Relaxed structures: AlGa3P4

In AlGa3P4, one Ga atom in 12 was replaced by Si, Ni or Sn. All runs used one cell of 32 atoms, in which the atoms and the lattice relaxed.

AlGa3P4 (P-43m), relaxed in r2SCAN:
{"group": "P-43m", "cell": {"a": 5.459}, "sites": [["Al", "1b", 0.5, 0.5, 0.5], ["Ga", "3d", 0, 0, 0.5], ["P", "4e", 0.25, 0.25, 0.25]]}

AlGa3P4 (P-43m), relaxed in LDA:
{"group": "P-43m", "cell": {"a": 5.403}, "sites": [["Al", "1b", 0.5, 0.5, 0.5], ["Ga", "3d", 0, 0, 0.5], ["P", "4e", 0.2496, 0.2496, 0.2496]]}

AlGa3P4 (P-43m), relaxed in r2SCAN+rVV10:
{"group": "P-43m", "cell": {"a": 5.445}, "sites": [["Al", "1b", 0.5, 0.5, 0.5], ["Ga", "3d", 0, 0, 0.5], ["P", "4e", 0.2499, 0.2499, 0.2499]]}

Si substituting for Ga in AlGa3P4 (P-43m), 1 in 12, relaxed in r2SCAN:
{"group": "I-42m", "cell": {"a": 10.881, "c": 10.9}, "sites": [["Al", "8i", 0.2494, 0.2494, 0.0021], ["Ga", "2b", 0, 0, 0.5], ["Ga", "4c", 0, 0.5, 0], ["Ga", "16j", 0.0022, 0.2497, 0.2495], ["P", "8i", 0.1211, 0.1211, 0.879], ["P", "8i", 0.1261, 0.1261, 0.3757], ["P", "16j", 0.1244, 0.3739, 0.6258], ["Si", "2a", 0, 0, 0]]}

Si substituting for Ga in AlGa3P4 (P-43m), 1 in 12, relaxed in LDA:
{"group": "I-42m", "cell": {"a": 10.771, "c": 10.788}, "sites": [["Al", "8i", 0.2494, 0.2494, 0.002], ["Ga", "2b", 0, 0, 0.5], ["Ga", "4c", 0, 0.5, 0], ["Ga", "16j", 0.0022, 0.2497, 0.2495], ["P", "8i", 0.1213, 0.1213, 0.8783], ["P", "8i", 0.1258, 0.1258, 0.3755], ["P", "16j", 0.1241, 0.3741, 0.6259], ["Si", "2a", 0, 0, 0]]}

Si substituting for Ga in AlGa3P4 (P-43m), 1 in 12, relaxed in r2SCAN+rVV10:
{"group": "I-42m", "cell": {"a": 10.854, "c": 10.872}, "sites": [["Al", "8i", 0.2494, 0.2494, 0.002], ["Ga", "2b", 0, 0, 0.5], ["Ga", "4c", 0, 0.5, 0], ["Ga", "16j", 0.0022, 0.2497, 0.2495], ["P", "8i", 0.1211, 0.1211, 0.8789], ["P", "8i", 0.1261, 0.1261, 0.3757], ["P", "16j", 0.1243, 0.3739, 0.6258], ["Si", "2a", 0, 0, 0]]}

Ni substituting for Ga in AlGa3P4 (P-43m), 1 in 12, spin-polarized, relaxed in r2SCAN:
{"group": "I-42m", "cell": {"a": 10.882, "c": 10.887}, "sites": [["Al", "8i", 0.2483, 0.2483, 0], ["Ga", "2b", 0, 0, 0.5], ["Ga", "4c", 0, 0.5, 0], ["Ga", "16j", 0, 0.2485, 0.7513], ["Ni", "2a", 0, 0, 0], ["P", "8i", 0.1201, 0.1201, 0.8793], ["P", "8i", 0.1256, 0.1256, 0.3752], ["P", "16j", 0.125, 0.3746, 0.6255]]}

Ni substituting for Ga in AlGa3P4 (P-43m), 1 in 12, spin-polarized, relaxed in LDA (doubtful):
{"group": "I-42m", "cell": {"a": 10.752, "c": 10.755}, "sites": [["Al", "8i", 0.2474, 0.2474, 0.999], ["Ga", "2b", 0, 0, 0.5], ["Ga", "4c", 0, 0.5, 0], ["Ga", "16j", 0.0011, 0.2477, 0.7522], ["Ni", "2a", 0, 0, 0], ["P", "8i", 0.1168, 0.1168, 0.8818], ["P", "8i", 0.1254, 0.1254, 0.3745], ["P", "16j", 0.1251, 0.3748, 0.1258]]}

Ni substituting for Ga in AlGa3P4 (P-43m), 1 in 12, spin-polarized, relaxed in r2SCAN+rVV10:
{"group": "I-42m", "cell": {"a": 10.854, "c": 10.859}, "sites": [["Al", "8i", 0.2483, 0.2483, 0.9999], ["Ga", "2b", 0, 0, 0.5], ["Ga", "4c", 0, 0.5, 0], ["Ga", "16j", 0.0001, 0.2485, 0.7513], ["Ni", "2a", 0, 0, 0], ["P", "8i", 0.1199, 0.1199, 0.8794], ["P", "8i", 0.1256, 0.1256, 0.3751], ["P", "16j", 0.125, 0.3746, 0.6256]]}

Sn substituting for Ga in AlGa3P4 (P-43m), 1 in 12, relaxed in r2SCAN:
{"group": "I-42m", "cell": {"a": 10.983, "c": 10.932}, "sites": [["Al", "8i", 0.2473, 0.2473, 0.5015], ["Ga", "2b", 0, 0, 0.5], ["Ga", "4c", 0, 0.5, 0], ["Ga", "16j", 0.0017, 0.2528, 0.2527], ["P", "8i", 0.1243, 0.1243, 0.375], ["P", "8i", 0.133, 0.133, 0.8674], ["P", "16j", 0.1244, 0.375, 0.1241], ["Sn", "2a", 0, 0, 0]]}

Sn substituting for Ga in AlGa3P4 (P-43m), 1 in 12, relaxed in LDA:
{"group": "I-42m", "cell": {"a": 10.87, "c": 10.815}, "sites": [["Al", "8i", 0.2473, 0.2473, 0.5018], ["Ga", "2b", 0, 0, 0.5], ["Ga", "4c", 0, 0.5, 0], ["Ga", "16j", 0.0019, 0.2528, 0.2527], ["P", "8i", 0.1241, 0.1241, 0.3748], ["P", "8i", 0.133, 0.133, 0.8668], ["P", "16j", 0.1241, 0.3752, 0.1244], ["Sn", "2a", 0, 0, 0]]}

Sn substituting for Ga in AlGa3P4 (P-43m), 1 in 12, relaxed in r2SCAN+rVV10:
{"group": "I-42m", "cell": {"a": 10.959, "c": 10.895}, "sites": [["Al", "8i", 0.2473, 0.2473, 0.5015], ["Ga", "2b", 0, 0, 0.5], ["Ga", "4c", 0, 0.5, 0], ["Ga", "16j", 0.0017, 0.2528, 0.2527], ["P", "8i", 0.1242, 0.1242, 0.3749], ["P", "8i", 0.1329, 0.1329, 0.8673], ["P", "16j", 0.1243, 0.375, 0.1242], ["Sn", "2a", 0, 0, 0]]}
